Relaxed structures: ScZnInO4

One point defect at a time was put into ScZnInO4: Sc vacancy; Zn-on-In antisite; Zn interstitial. The perfect cell has 28 atoms. Its lattice was held, and the atoms relaxed.

A neutral Sc vacancy in ScZnInO4 (R3m), 28-atom cell, spin-polarized, relaxed in PBEsol (VASP):
{"group": "R3m", "cell": {"a": 6.801, "c": 26.426}, "sites": [["In", "3a", 0, 0, 0.4962], ["In", "9b", 0, 0.5, 0.4977], ["O", "3a", 0, 0, 0.1987], ["O", "3a", 0, 0, 0.3824], ["O", "3a", 0, 0, 0.6241], ["O", "3a", 0, 0, 0.7953], ["O", "9b", 0.0005, 0.5003, 0.206], ["O", "9b", 0.0079, 0.5039, 0.3708], ["O", "9b", 0.0107, 0.5053, 0.6341], ["O", "9b", 0.167, 0.3341, 0.1237], ["Sc", "9b", 0.1671, 0.3342, 0.6196], ["Zn", "3a", 0, 0, 0.7205], ["Zn", "9b", 0.1671, 0.3342, 0.0467]]}

A neutral Zn-on-In antisite in ScZnInO4 (R3m), 28-atom cell, spin-polarized, relaxed in PBEsol (VASP):
{"group": "R3m", "cell": {"a": 6.801, "c": 26.426}, "sites": [["In", "9b", 0.0008, 0.5004, 0.5002], ["O", "3a", 0, 0, 0.2073], ["O", "3a", 0, 0, 0.3672], ["O", "3a", 0, 0, 0.6236], ["O", "3a", 0, 0, 0.7951], ["O", "9b", 0.0003, 0.5001, 0.6214], ["O", "9b", 0.0042, 0.5021, 0.2069], ["O", "9b", 0.1678, 0.3356, 0.7014], ["O", "9b", 0.1693, 0.3387, 0.1295], ["Sc", "3a", 0, 0, 0.2859], ["Sc", "9b", 0.0006, 0.5003, 0.2851], ["Zn", "3a", 0, 0, 0.5004], ["Zn", "3a", 0, 0, 0.7204], ["Zn", "9b", 0.1676, 0.3353, 0.0556]]}

A neutral Zn interstitial in ScZnInO4 (R3m), 28-atom cell, relaxed in PBEsol (VASP):
{"group": "R3m", "cell": {"a": 6.801, "c": 26.426}, "sites": [["In", "3a", 0, 0, 0.9523], ["In", "9b", 0.1673, 0.3346, 0.3338], ["O", "3a", 0, 0, 0.1187], ["O", "3a", 0, 0, 0.2968], ["O", "3a", 0, 0, 0.7108], ["O", "3a", 0, 0, 0.8713], ["O", "9b", 0.0133, 0.5067, 0.8662], ["O", "9b", 0.0387, 0.5194, 0.2907], ["O", "9b", 0.1679, 0.3357, 0.4601], ["O", "9b", 0.1762, 0.3524, 0.0441], ["Sc", "3a", 0, 0, 0.7873], ["Sc", "9b", 0.1694, 0.3389, 0.1209], ["Zn", "3a", 0, 0, 0.0423], ["Zn", "3a", 0, 0, 0.2239], ["Zn", "9b", 0.0307, 0.5154, 0.2165]]}
